Crystal record: Ba2MgSe2I2 (I4/mmm)

This crystal was modelled from Ba2MgS2I2 (I4/mmm) by replacing S by Se.

The geometry is from r2SCAN (our DFT code, 500 eV cutoff) under symmetry constraints. Single-point runs followed with the hybrid HSE06 (our DFT code) and the hybrid DD-RSH-CAM+SOC (our DFT code). Values from PBEsol (our DFT code) follow a separate relaxation.

Computing times, on virtual CPUs of a shared AMD EPYC server
Method | k-points | One run
r2SCAN (our DFT code) | 6×6×6 | 56 s on 1 CPU
PBEsol (our DFT code) | 6×6×6 | 33 s on 1 CPU
TASK (VASP) | 6×6×6 | not given
LAK (VASP) | 6×6×6 | not given
HSE06 (our DFT code) | 3×3×3 | 43 s on 1 CPU
DD-RSH-CAM+SOC (our DFT code) | 3×3×3 | 1.9 min on 4 CPUs
HSE06+BSE (VASP) | 5×5×5 | not given
One run is the wall time to compute the 7-atom cell from scratch, at fixed geometry with those k-points, plus any analysis of its bands, orbitals and charges, which differs between methods. One run of DD-RSH-CAM+SOC (our DFT code) leaves out the run for its permittivity. The time of a method with +BSE in its name includes its semilocal bands and screening, but not the run whose gap it borrows.

The formation energy's elemental references include the I2 molecule. DD-RSH-CAM is a range-separated dielectric-dependent hybrid on PBE, with full exact exchange at short range and a share 1/ε∞ at long range. Its range is here the published mean, and isn't fitted. By the cell's electronic permittivity in r2SCAN, 1/ε∞ is 22.0%.

The crystal is tetragonal (I4/mmm). Its primitive cell in POSCAR format:
Ba2MgSe2I2
1.0
0 -5.2125 0
-5.2125 0 0
2.6062 -2.6062 -8.9464
Mg Se I Ba
1 2 2 2
Direct
0 0 0
0.5 0 0
0 0.5 0
0.1816 0.8184 0.6369
0.8184 0.1816 0.3631
0.3846 0.6154 0.2309
0.6154 0.3846 0.7691

Mg has 2 I at 3.25 and 4 Se at 2.61 Å.

Property | Method and value
Band gap (eV) | r2SCAN gives 2.33, HSE06 gives 2.62, PBEsol gives 1.84, DD-RSH-CAM+SOC gives 3.25
Formation energy (eV/atom) | r2SCAN gives −2.050, PBEsol gives −1.816
Volume per atom (Å³) | r2SCAN gives 34.72, PBEsol gives 33.21
Mean static permittivity | r2SCAN gives 14.5, PBEsol gives 15.1
Bulk modulus (GPa) | PBEsol gives 33
Harmonic-mean electron mass (m_e) | r2SCAN gives 0.460, PBEsol gives 0.441

In r2SCAN the gap is indirect; the valence edge is mainly Se p; the conduction edge is mainly Mg s and Ba d. r2SCAN+D4 in our DFT code has no result, as its dispersion term jumps near this geometry. Excitons were added by the Bethe-Salpeter equation (HSE06+BSE, in VASP), on r2SCAN bands moved rigidly to the gap of HSE06. The equation's k-mesh and limited bands can put its refractive index 5% off, or 10% near the absorption edge. HSE06's gap is often 1 to 3 eV too narrow in a wide-gap crystal, and about 1 eV in a thin film, which puts the excitons too low by as much, and an index up to 15% too high. In HSE06+BSE, the mean refractive index at 589 nm is 2.45.

At 0 K, r2SCAN finds no imaginary vibration at the zone centre.